Relaxed structures: Cd8S4Se3Te

One point defect at a time was put into Cd8S4Se3Te: Se vacancy (site 1 of 3); S-on-Se antisite (site 3 of 3); Te-on-Cd antisite (site 3 of 8). The perfect cell has 32 atoms. Its lattice was held, and the atoms relaxed.

A neutral Se vacancy (site 1 of 3) in Cd8S4Se3Te (Pm), 32-atom cell, relaxed in PBE:
31
Lattice="1.3102 4.3231 7.361 1.3102 -4.3231 7.361 13.045 0 -7.3602" pbc="T T T"
Cd 12.945 0.019 -7.099
Cd 6.704 -0.013 -3.729
Cd 10.587 0.399 -1.964
S 7.965 0.048 -1.443
Cd 14.255 -0.019 0.262
S 11.656 0.071 0.448
Cd 10.76 -2.162 1.155
Cd 3.922 0.026 1.815
Cd 11.021 2.162 1.899
S 8.48 -2.162 2.205
S 8.488 2.162 2.24
Se 1.248 0.172 2.514
Cd 8.015 0.013 3.632
Cd 14.916 2.162 3.579
Cd 14.243 -2.162 4.038
Se 5.376 -0.006 4.107
Se 12.305 2.162 4.237
Cd 11.897 -0.399 5.397
Cd 4.778 -2.162 5.595
Cd 4.751 2.162 5.567
S 9.275 -0.048 5.918
Te 1.992 -2.162 6.016
Te 1.942 2.162 6.049
Cd 8.527 2.162 7.239
Cd 8.54 -2.162 7.293
S 12.966 -0.071 7.809
S 5.999 -2.162 7.862
S 5.967 2.162 7.855
Cd 5.232 -0.026 9.176
Se 2.558 -0.172 9.875
Se 6.686 0.006 11.468

A neutral S-on-Se antisite (site 3 of 3) in Cd8S4Se3Te (Pm), 32-atom cell, relaxed in PBE:
32
Lattice="1.3102 4.3231 7.361 1.3102 -4.3231 7.361 13.045 0 -7.3602" pbc="T T T"
Cd 6.59 0 -3.693
Cd 10.349 0 -1.769
S 7.789 0 -1.364
Cd 7.215 -2.159 -0.002
Cd 7.215 2.159 -0.002
Cd 14.135 0 0.131
S 11.594 0 0.508
Cd 4.005 0 1.747
Cd 10.973 -2.162 1.81
Cd 10.973 2.162 1.81
S 8.455 -2.171 2.294
Se 1.347 0 2.255
S 8.455 2.171 2.294
Cd 14.944 -2.161 3.601
Cd 14.944 2.161 3.601
Cd 7.97 0 3.656
Se 12.313 -2.162 4.137
Se 5.337 0 4.099
Se 12.313 2.162 4.137
Cd 4.809 -2.223 5.522
Cd 4.809 2.223 5.522
Cd 11.665 0 5.591
Te 2.01 -2.169 5.997
S 9.115 0 6.007
Te 2.01 2.169 5.997
Cd 15.413 0 7.489
S 5.985 -2.159 7.827
S 5.985 2.159 7.827
S 12.889 0 7.871
Cd 5.357 0 9.168
Se 2.685 0 9.627
S 6.66 0 11.454

A neutral Te-on-Cd antisite (site 3 of 8) in Cd8S4Se3Te (Pm), 32-atom cell, relaxed in PBE:
32
Lattice="1.3102 4.3231 7.361 1.3102 -4.3231 7.361 13.045 0 -7.3602" pbc="T T T"
Te 7.423 0 -3.73
Cd 10.466 0 -1.739
S 7.944 0 -1.091
Cd 14.122 0 0.115
S 11.629 0 0.539
Cd 3.974 0 1.705
Cd 11.059 -2.157 1.808
Cd 11.059 2.157 1.808
S 8.515 -2.066 2.241
S 8.515 2.066 2.241
Se 1.321 0 2.255
Cd 14.929 -2.168 3.605
Cd 14.929 2.168 3.605
Cd 7.854 0 3.755
Se 5.253 0 4.083
Se 12.303 -2.153 4.169
Se 12.303 2.153 4.169
Cd 4.724 -2.27 5.451
Cd 4.724 2.27 5.451
Cd 11.67 0 5.611
Te 1.956 -2.162 6.002
S 9.099 0 6.036
Te 1.956 2.162 6.002
Cd 8.381 -2.102 7.394
Cd 8.381 2.102 7.394
Cd 15.409 0 7.483
S 5.883 -2.154 7.775
S 5.883 2.154 7.775
S 12.882 0 7.877
Cd 5.193 0 9.133
Se 2.57 0 9.629
Se 6.618 0 11.323
